Relaxed structures: TiAuB

In TiAuB, every Au atom was replaced by Cu, Zn or Pd. Each began in the structure of TiAuB, and the atoms and the lattice relaxed within its symmetry.

TiAuB (P-3m1), relaxed in mBEEF (VASP):
{"group": "P-3m1", "cell": {"a": 3.013, "c": 9.767}, "sites": [["Au", "2d", "1/3", "2/3", 0.3786], ["B", "2d", "1/3", "2/3", 0.9973], ["Ti", "2c", 0, 0, 0.1607]]}

TiAuB (P-3m1), relaxed in r2SCAN+rVV10 (our DFT code):
{"group": "P-3m1", "cell": {"a": 3.026, "c": 9.761}, "sites": [["Au", "2d", "1/3", "2/3", 0.3786], ["B", "2d", "1/3", "2/3", 0.9978], ["Ti", "2c", 0, 0, 0.159]]}

TiCuB (P-3m1), relaxed in mBEEF (VASP):
{"group": "P-3m1", "cell": {"a": 2.973, "c": 8.965}, "sites": [["B", "2d", "1/3", "2/3", 0.9984], ["Cu", "2d", "1/3", "2/3", 0.4024], ["Ti", "2c", 0, 0, 0.1768]]}

TiCuB (P-3m1), relaxed in r2SCAN+rVV10 (our DFT code):
{"group": "P-3m1", "cell": {"a": 2.976, "c": 8.948}, "sites": [["B", "2d", "1/3", "2/3", 0.9988], ["Cu", "2d", "1/3", "2/3", 0.4021], ["Ti", "2c", 0, 0, 0.1761]]}

TiZnB (P-3m1), relaxed in PBEsol (our DFT code):
{"group": "P-3m1", "cell": {"a": 2.975, "c": 9.544}, "sites": [["B", "2d", "1/3", "2/3", 0.9991], ["Ti", "2c", 0, 0, 0.1625], ["Zn", "2d", "1/3", "2/3", 0.3917]]}

TiZnB (P-3m1), relaxed in mBEEF (VASP):
{"group": "P-3m1", "cell": {"a": 2.97, "c": 9.725}, "sites": [["B", "2d", "1/3", "2/3", 0.9987], ["Ti", "2c", 0, 0, 0.1617], ["Zn", "2d", "1/3", "2/3", 0.3887]]}

TiZnB (P-3m1), relaxed in r2SCAN+rVV10 (our DFT code):
{"group": "P-3m1", "cell": {"a": 2.98, "c": 9.593}, "sites": [["B", "2d", "1/3", "2/3", 0.9988], ["Ti", "2c", 0, 0, 0.1631], ["Zn", "2d", "1/3", "2/3", 0.3923]]}

TiPdB (P-3m1), relaxed in PBEsol (our DFT code):
{"group": "P-3m1", "cell": {"a": 2.937, "c": 9.55}, "sites": [["B", "2d", "1/3", "2/3", 0.9988], ["Pd", "2d", "1/3", "2/3", 0.3812], ["Ti", "2c", 0, 0, 0.1656]]}

TiPdB (P-3m1), relaxed in mBEEF (VASP):
{"group": "P-3m1", "cell": {"a": 2.948, "c": 9.611}, "sites": [["B", "2d", "1/3", "2/3", 0.9981], ["Pd", "2d", "1/3", "2/3", 0.3796], ["Ti", "2c", 0, 0, 0.1666]]}

TiPdB (P-3m1), relaxed in r2SCAN+rVV10 (our DFT code):
{"group": "P-3m1", "cell": {"a": 2.95, "c": 9.578}, "sites": [["B", "2d", "1/3", "2/3", 0.9986], ["Pd", "2d", "1/3", "2/3", 0.381], ["Ti", "2c", 0, 0, 0.1659]]}

TiCuB (P-3m1), held on the lattice of TiAuB, relaxed in r2SCAN (our DFT code):
{"group": "P-3m1", "cell": {"a": 3.036, "c": 9.802}, "sites": [["B", "2d", "1/3", "2/3", 0.9986], ["Cu", "2d", "1/3", "2/3", 0.3926], ["Ti", "2c", 0, 0, 0.1648]]}

TiCuB (P-3m1), held on the lattice of TiAuB, relaxed in PBEsol (our DFT code):
{"group": "P-3m1", "cell": {"a": 3.008, "c": 9.748}, "sites": [["B", "2d", "1/3", "2/3", 0.999], ["Cu", "2d", "1/3", "2/3", 0.3932], ["Ti", "2c", 0, 0, 0.1647]]}

TiCuB (P-3m1), held on the lattice of TiAuB, relaxed in mBEEF (VASP):
{"group": "P-3m1", "cell": {"a": 3.013, "c": 9.768}, "sites": [["B", "2d", "1/3", "2/3", 0.9983], ["Cu", "2d", "1/3", "2/3", 0.3931], ["Ti", "2c", 0, 0, 0.1672]]}

TiCuB (P-3m1), held on the lattice of TiAuB, relaxed in r2SCAN+rVV10 (our DFT code):
{"group": "P-3m1", "cell": {"a": 3.026, "c": 9.762}, "sites": [["B", "2d", "1/3", "2/3", 0.9987], ["Cu", "2d", "1/3", "2/3", 0.3937], ["Ti", "2c", 0, 0, 0.1659]]}
